Relaxed structures: Zn5Se3Te2

A uniaxial stress strained Zn5Se3Te2 along [001]. Positive strain is tensile. The atoms and the rest of the lattice relaxed, so that the only stress is the imposed one.

Zn5Se3Te2 (Imm2), relaxed in r2SCAN (VASP):
{"group": "Imm2", "cell": {"a": 4.139, "b": 20.706, "c": 5.819}, "sites": [["Se", "2b", 0, 0.5, 0.7519], ["Se", "4d", 0, 0.0937, 0.7499], ["Te", "4d", 0, 0.3029, 0.7504], ["Zn", "2a", 0, 0, 0.0141], ["Zn", "4d", 0, 0.193, 0.9787], ["Zn", "4d", 0, 0.4063, 0.013]]}

Zn5Se3Te2 (Imm2), relaxed in PBE+D3(BJ) (CP2K):
{"group": "Imm2", "cell": {"a": 4.146, "b": 20.738, "c": 5.828}, "sites": [["Se", "2a", 0, 0, 0.7508], ["Se", "4d", 0, 0.4066, 0.749], ["Te", "4d", 0, 0.1972, 0.7515], ["Zn", "2b", 0, 0.5, 0.014], ["Zn", "4d", 0, 0.0935, 0.0133], ["Zn", "4d", 0, 0.3076, 0.9789]]}

Zn5Se3Te2 (Imm2), -1% uniaxial strain along [001], relaxed in r2SCAN (VASP):
{"group": "Imm2", "cell": {"a": 4.154, "b": 20.782, "c": 5.761}, "sites": [["Se", "2a", 0, 0, 0.7517], ["Se", "4d", 0, 0.4063, 0.7498], ["Te", "4d", 0, 0.1971, 0.7506], ["Zn", "2b", 0, 0.5, 0.0142], ["Zn", "4d", 0, 0.0937, 0.013], ["Zn", "4d", 0, 0.307, 0.9786]]}

Zn5Se3Te2 (Imm2), -1% uniaxial strain along [001], relaxed in PBEsol (GPAW):
{"group": "Imm2", "cell": {"a": 4.123, "b": 20.62, "c": 5.72}, "sites": [["Se", "2a", 0, 0, 0.7515], ["Se", "4d", 0, 0.4062, 0.7495], ["Te", "4d", 0, 0.1973, 0.7507], ["Zn", "2b", 0, 0.5, 0.0138], ["Zn", "4d", 0, 0.094, 0.013], ["Zn", "4d", 0, 0.3069, 0.9791]]}

Zn5Se3Te2 (Imm2), -1% uniaxial strain along [001], relaxed in PBE+D3(BJ) (CP2K):
{"group": "Imm2", "cell": {"a": 4.163, "b": 20.82, "c": 5.77}, "sites": [["Se", "2b", 0, 0.5, 0.7483], ["Se", "4d", 0, 0.0935, 0.7484], ["Te", "4d", 0, 0.3029, 0.7533], ["Zn", "2a", 0, 0, 0.0123], ["Zn", "4d", 0, 0.1924, 0.9808], ["Zn", "4d", 0, 0.4074, 0.0123]]}

Zn5Se3Te2 (Imm2), +1% uniaxial strain along [001], relaxed in r2SCAN (VASP):
{"group": "Imm2", "cell": {"a": 4.126, "b": 20.63, "c": 5.878}, "sites": [["Se", "2b", 0, 0.5, 0.2485], ["Se", "4d", 0, 0.0938, 0.2502], ["Te", "4d", 0, 0.3029, 0.2495], ["Zn", "2a", 0, 0, 0.9873], ["Zn", "4d", 0, 0.193, 0.0202], ["Zn", "4d", 0, 0.4063, 0.9872]]}

Zn5Se3Te2 (Imm2), +1% uniaxial strain along [001], relaxed in PBEsol (GPAW):
{"group": "Imm2", "cell": {"a": 4.093, "b": 20.468, "c": 5.835}, "sites": [["Se", "2a", 0, 0, 0.248], ["Se", "4d", 0, 0.4062, 0.2503], ["Te", "4d", 0, 0.1973, 0.2498], ["Zn", "2b", 0, 0.5, 0.9863], ["Zn", "4d", 0, 0.0941, 0.9871], ["Zn", "4d", 0, 0.3068, 0.0207]]}

Zn5Se3Te2 (Imm2), +1% uniaxial strain along [001], relaxed in PBE+D3(BJ) (CP2K):
{"group": "Imm2", "cell": {"a": 4.131, "b": 20.662, "c": 5.887}, "sites": [["Se", "2a", 0, 0, 0.7518], ["Se", "4d", 0, 0.4067, 0.7492], ["Te", "4d", 0, 0.1973, 0.7508], ["Zn", "2b", 0, 0.5, 0.0148], ["Zn", "4d", 0, 0.0939, 0.0131], ["Zn", "4d", 0, 0.3076, 0.9786]]}

Zn5Se3Te2 (Imm2), +2% uniaxial strain along [001], relaxed in r2SCAN (VASP):
{"group": "Imm2", "cell": {"a": 4.111, "b": 20.56, "c": 5.936}, "sites": [["Se", "2a", 0, 0, 0.7515], ["Se", "4d", 0, 0.4062, 0.7495], ["Te", "4d", 0, 0.1973, 0.7508], ["Zn", "2b", 0, 0.5, 0.0123], ["Zn", "4d", 0, 0.0939, 0.0121], ["Zn", "4d", 0, 0.3073, 0.9807]]}

Zn5Se3Te2 (Imm2), +2% uniaxial strain along [001], relaxed in PBEsol (GPAW):
{"group": "Imm2", "cell": {"a": 4.079, "b": 20.395, "c": 5.893}, "sites": [["Se", "2b", 0, 0.5, 0.2478], ["Se", "4d", 0, 0.0938, 0.2501], ["Te", "4d", 0, 0.3028, 0.25], ["Zn", "2a", 0, 0, 0.9863], ["Zn", "4d", 0, 0.1932, 0.0207], ["Zn", "4d", 0, 0.4059, 0.9871]]}

Zn5Se3Te2 (Imm2), +2% uniaxial strain along [001], relaxed in PBE+D3(BJ) (CP2K):
{"group": "Imm2", "cell": {"a": 4.115, "b": 20.589, "c": 5.945}, "sites": [["Se", "2a", 0, 0, 0.2475], ["Se", "4d", 0, 0.4067, 0.2505], ["Te", "4d", 0, 0.1973, 0.2497], ["Zn", "2b", 0, 0.5, 0.9846], ["Zn", "4d", 0, 0.0942, 0.987], ["Zn", "4d", 0, 0.3075, 0.0218]]}

Zn5Se3Te2 (Imm2), +2% uniaxial strain along [001], other dimensions held, relaxed in r2SCAN (VASP):
{"group": "Imm2", "cell": {"a": 4.14, "b": 20.706, "c": 5.936}, "sites": [["Se", "2a", 0, 0, 0.7512], ["Se", "4d", 0, 0.406, 0.7498], ["Te", "4d", 0, 0.1972, 0.7509], ["Zn", "2b", 0, 0.5, 0.0113], ["Zn", "4d", 0, 0.0936, 0.012], ["Zn", "4d", 0, 0.307, 0.9811]]}

Zn5Se3Te2 (Imm2), +2% uniaxial strain along [001], other dimensions held, relaxed in PBEsol (GPAW):
{"group": "Imm2", "cell": {"a": 4.108, "b": 20.543, "c": 5.893}, "sites": [["Se", "2b", 0, 0.5, 0.7522], ["Se", "4d", 0, 0.0939, 0.7499], ["Te", "4d", 0, 0.3027, 0.75], ["Zn", "2a", 0, 0, 0.0131], ["Zn", "4d", 0, 0.1932, 0.9798], ["Zn", "4d", 0, 0.4059, 0.0127]]}

Zn5Se3Te2 (Imm2), +2% uniaxial strain along [001], other dimensions held, relaxed in PBE+D3(BJ) (CP2K):
{"group": "Imm2", "cell": {"a": 4.146, "b": 20.737, "c": 5.945}, "sites": [["Se", "2a", 0, 0, 0.2479], ["Se", "4d", 0, 0.4066, 0.2506], ["Te", "4d", 0, 0.1973, 0.2495], ["Zn", "2b", 0, 0.5, 0.9854], ["Zn", "4d", 0, 0.094, 0.9873], ["Zn", "4d", 0, 0.3076, 0.021]]}
